Relaxed structures: GeO2

In GeO2, a fraction x of the Ge atoms was replaced by Si. Every composition used one cell of 12 atoms with 4 of these sites, and the atoms and the lattice relaxed.

SiGe3O8 (Immm), relaxed in PBEsol (Quantum ESPRESSO):
{"group": "Immm", "cell": {"a": 5.67, "b": 6.174, "c": 6.194}, "sites": [["Ge", "2c", 0, 0, 0.5], ["Ge", "4e", 0.2499, 0.5, 0.5], ["O", "4g", 0, 0.1997, 0], ["O", "4h", 0, 0.3037, 0.5], ["O", "8m", 0.2379, 0.5, 0.1892], ["Si", "2d", 0, 0.5, 0]]}

SiGeO4 (I41md), relaxed in PBEsol (Quantum ESPRESSO):
{"group": "I4_1md", "cell": {"a": 6.102, "c": 5.57}, "sites": [["Ge", "4a", 0, 0, 0.25], ["O", "8b", 0, 0.1917, 0.512], ["O", "8b", 0, 0.1948, 0.9883], ["Si", "4a", 0, 0, 0.7493]]}

Si3GeO8 (Immm), relaxed in PBEsol (Quantum ESPRESSO):
{"group": "Immm", "cell": {"a": 5.465, "b": 5.995, "c": 6.043}, "sites": [["Ge", "2b", 0, 0.5, 0.5], ["O", "4i", 0, 0, 0.3091], ["O", "4j", 0, 0.5, 0.188], ["O", "8n", 0.2385, 0.1981, 0], ["Si", "2a", 0, 0, 0], ["Si", "4f", 0.2493, 0.5, 0]]}
